Relaxed structures: RuAl2

In RuAl2, every Ru atom was replaced by Fe, Cu or Mo. Each began in the structure of RuAl2, and the atoms and the lattice relaxed within its symmetry.

RuAl2 (I4/mmm), relaxed in vdW-DF-C09 (SIESTA):
{"group": "I4/mmm", "cell": {"a": 3.138, "c": 8.474}, "sites": [["Al", "4e", 0, 0, 0.3404], ["Ru", "2a", 0, 0, 0]]}

FeAl2 (I4/mmm), relaxed in PBEsol (VASP):
{"group": "I4/mmm", "cell": {"a": 2.972, "c": 8.478}, "sites": [["Al", "4e", 0, 0, 0.3474], ["Fe", "2a", 0, 0, 0]]}

CuAl2 (I4/mmm), unstable to distortion according to a learned potential, relaxed in PBEsol (VASP):
{"group": "I4/mmm", "cell": {"a": 2.762, "c": 11.226}, "sites": [["Al", "4e", 0, 0, 0.3462], ["Cu", "2a", 0, 0, 0]]}

MoAl2 (I4/mmm), unstable to distortion according to a learned potential, relaxed in vdW-DF-C09 (SIESTA):
{"group": "I4/mmm", "cell": {"a": 3.224, "c": 8.826}, "sites": [["Al", "4e", 0, 0, 0.3395], ["Mo", "2a", 0, 0, 0]]}

FeAl2 (I4/mmm), held on the lattice of RuAl2, relaxed in PBEsol (VASP):
{"group": "I4/mmm", "cell": {"a": 3.122, "c": 8.423}, "sites": [["Al", "4e", 0, 0, 0.3451], ["Fe", "2a", 0, 0, 0]]}
